NbPtS2Se2 (Imm2)

NbPtS2Se2 was derived from SnPtS2Se2 (Imm2; itself made from SnS2 by substitution) by replacing Sn by Nb.

We optimised the atoms and lattice with plane-wave PBE, keeping the symmetry. For comparison we relaxed it with the machine-learned potential MACE-MPA-0.

Computing times, on virtual CPUs of a shared Intel Xeon (Granite Rapids) server
Method | k-points | One run
PBE | 5×5×5 | 3.4 min on 1 CPU
HSE06 | 3×3×3 | 5.3 min on 2 CPUs
MACE-MPA-0 | n/a | under 1 s on 1 CPU
One run is the wall time to compute the 12-atom cell from scratch, at fixed geometry with those k-points, plus any analysis of its bands, orbitals and charges, which differs between methods.

The density of states is a broadened average over interpolated bands, and can be 20% or more from the value at the Fermi level itself. The formation energy's elemental references include the S8 molecule.

The crystal is orthorhombic (Imm2). Its primitive cell in extended XYZ format, in Å:
12
Lattice="-3.7813 3.4192 5.0316 3.7813 -3.4192 5.0316 3.7813 3.4192 -5.0316" pbc="T T T"
S 3.781 1.776 1.428
S 0 1.643 6.459
S 1.724 3.419 3.575
S -1.724 3.419 3.575
Se 1.917 3.419 -1.42
Se 1.864 0 3.611
Se 0 5.062 1.228
Se 0 1.776 1.228
Nb 0 1.746 4.121
Nb 3.781 1.673 -0.911
Pt 1.83 0 6.163
Pt 1.951 3.419 1.132

Property | Method and value
Formation energy (eV/atom) | PBE gives −0.565, MACE-MPA-0 gives −0.578
Volume per atom (Å³) | PBE gives 21.68, MACE-MPA-0 gives 21.72
Density of states within 0.4 eV of E_F (states/eV per atom) | PBE gives 0.45

It has no band gap in PBE.

At 0 K, MACE-MPA-0 finds almost no stiffness against one strain.